Relaxed structures: TaW2Sn

In TaW2Sn, every Sn atom was replaced by Ga, Ge or Pb. Each began in the structure of TaW2Sn, and the atoms and the lattice relaxed within its symmetry.

TaW2Sn (Ama2), relaxed in N12 (VASP):
{"group": "Ama2", "cell": {"a": 5.138, "b": 7.27, "c": 7.267}, "sites": [["Sn", "4b", 0.25, 0.2485, 0.7502], ["Ta", "4b", 0.25, 0.1253, 0.3745], ["W", "4a", 0, 0, 0.0008], ["W", "4b", 0.25, 0.3749, 0.1245]]}

TaW2Ga (Ama2), relaxed in PBEsol (GPAW):
{"group": "Ama2", "cell": {"a": 5.014, "b": 7.087, "c": 7.087}, "sites": [["Ga", "4b", 0.25, 0.2507, 0.7502], ["Ta", "4b", 0.25, 0.1262, 0.376], ["W", "4a", 0, 0, 0.9984], ["W", "4b", 0.25, 0.3756, 0.1254]]}

TaW2Ga (Ama2), relaxed in N12 (VASP):
{"group": "Ama2", "cell": {"a": 5.011, "b": 7.086, "c": 7.083}, "sites": [["Ga", "4b", 0.25, 0.2511, 0.7501], ["Ta", "4b", 0.25, 0.1261, 0.3761], ["W", "4a", 0, 0, 0.9983], ["W", "4b", 0.25, 0.3758, 0.1255]]}

TaW2Ge (Ama2), relaxed in PBEsol (GPAW):
{"group": "Ama2", "cell": {"a": 4.996, "b": 7.072, "c": 7.064}, "sites": [["Ge", "4b", 0.25, 0.2508, 0.7504], ["Ta", "4b", 0.25, 0.1263, 0.3751], ["W", "4a", 0, 0, 0.9992], ["W", "4b", 0.25, 0.3759, 0.1254]]}

TaW2Ge (Ama2), relaxed in N12 (VASP):
{"group": "Ama2", "cell": {"a": 4.994, "b": 7.069, "c": 7.061}, "sites": [["Ge", "4b", 0.25, 0.2511, 0.7503], ["Ta", "4b", 0.25, 0.1262, 0.3752], ["W", "4a", 0, 0, 0.9991], ["W", "4b", 0.25, 0.3757, 0.1254]]}

TaW2Pb (Ama2), relaxed in PBEsol (GPAW):
{"group": "Ama2", "cell": {"a": 5.188, "b": 7.345, "c": 7.336}, "sites": [["Pb", "4b", 0.25, 0.2484, 0.7503], ["Ta", "4b", 0.25, 0.1256, 0.3742], ["W", "4a", 0, 0, 0.0008], ["W", "4b", 0.25, 0.3752, 0.1247]]}

TaW2Pb (Ama2), relaxed in N12 (VASP):
{"group": "Ama2", "cell": {"a": 5.197, "b": 7.355, "c": 7.358}, "sites": [["Pb", "4b", 0.25, 0.2476, 0.7502], ["Ta", "4b", 0.25, 0.1251, 0.3741], ["W", "4a", 0, 0, 0.0018], ["W", "4b", 0.25, 0.3744, 0.1239]]}

TaW2Ga (Ama2), held on the lattice of TaW2Sn, relaxed in r2SCAN (VASP):
{"group": "Ama2", "cell": {"a": 5.168, "b": 7.31, "c": 7.303}, "sites": [["Ga", "4b", 0.25, 0.2514, 0.7503], ["Ta", "4b", 0.25, 0.1264, 0.3763], ["W", "4a", 0, 0, 0.9979], ["W", "4b", 0.25, 0.3763, 0.1254]]}

TaW2Ga (Ama2), held on the lattice of TaW2Sn, relaxed in PBEsol (GPAW):
{"group": "Ama2", "cell": {"a": 5.136, "b": 7.267, "c": 7.263}, "sites": [["Ga", "4b", 0.25, 0.2513, 0.7502], ["Ta", "4b", 0.25, 0.1264, 0.3763], ["W", "4a", 0, 0, 0.9979], ["W", "4b", 0.25, 0.3762, 0.1256]]}

TaW2Ga (Ama2), held on the lattice of TaW2Sn, relaxed in N12 (VASP):
{"group": "Ama2", "cell": {"a": 5.138, "b": 7.27, "c": 7.268}, "sites": [["Ga", "4b", 0.25, 0.2516, 0.7502], ["Ta", "4b", 0.25, 0.1262, 0.3762], ["W", "4a", 0, 0, 0.9981], ["W", "4b", 0.25, 0.3761, 0.1256]]}
